Sr3Ni8Sn4 (P63mc)

The starting structure is that of Sr3Cu8Sn4 (P63mc), with Cu replaced by Ni.

Method
VASP relaxed the atoms and the lattice in PBE, with PBE PAW potentials (Ni_pv, Sr_sv, Sn_d), a 520 eV cutoff, Gaussian smearing of 0.1 eV and 4×4×4 k-points along the computed cell's own vectors. The spins are collinear and spin–orbit coupling is left out, so no moment has an orbital part. An atom's moment is the part within a sphere round it, so the atoms' moments needn't add up to the cell's.

Computing times, on virtual CPUs of a shared Intel Xeon server
Method | k-points | Work | Runs | Total CPU time
PBE (VASP) | 4×4×4 | 1 cell of 30 atoms, relaxed | 2 | 5 h
A total includes any relaxation, mostly from another method's geometry, and further runs for band edges, spin states, other properties or references, whose cells and meshes can differ.

The PBE formation energy is against the pure elements, each relaxed by the same method, and has no fitted corrections. In a test on known compounds, such values lay typically 0.05 eV per atom from measured enthalpies, and over 0.18 in one case of ten. It doesn't show whether the crystal is stable against other compounds.

Structure
The crystal is hexagonal, P63mc (No. 186), with a = 9.115 Å, c = 7.696 Å. These and the sites are of the conventional cell, and the computed one has 30 atoms.

Element | Site | Position | Spin moment in PBE (μB)
Ni | 6c | 0.1593, 0.3186, 0.1695 | 0.00
Ni | 6c | 0.0966, 0.1933, 0.4841 | 0.00
Ni | 2b | 2/3, 1/3, 0.3233 | 0.00
Ni | 2a | 0, 0, 0.2277 | 0.00
Sr | 6c | 0.0583, 0.5292, 0.4999 | 0.00
Sn | 6c | 0.3290, 0.1645, 0.3021 | 0.00
Sn | 2b | 1/3, 2/3, 0.1647 | 0.00

Results
Property | Method and value
Net spin moment of the 30-atom cell | PBE gives 0.00 μB
Formation energy | PBE gives −0.314 eV/atom
Volume | PBE gives 18.46 Å³ per atom

In PBE the state given has no atom with a moment of 0.1 μB or more, and no gap or one of under 0.1 eV. Its spins started with sizes of 1.5 μB on Ni. The crystal was relaxed from a start with parallel spins. No antiparallel start was tried, and one might keep its moments. The relaxation kept the symmetry of the atoms and their starting spins. Any distortions of under 0.02 Å were then averaged out.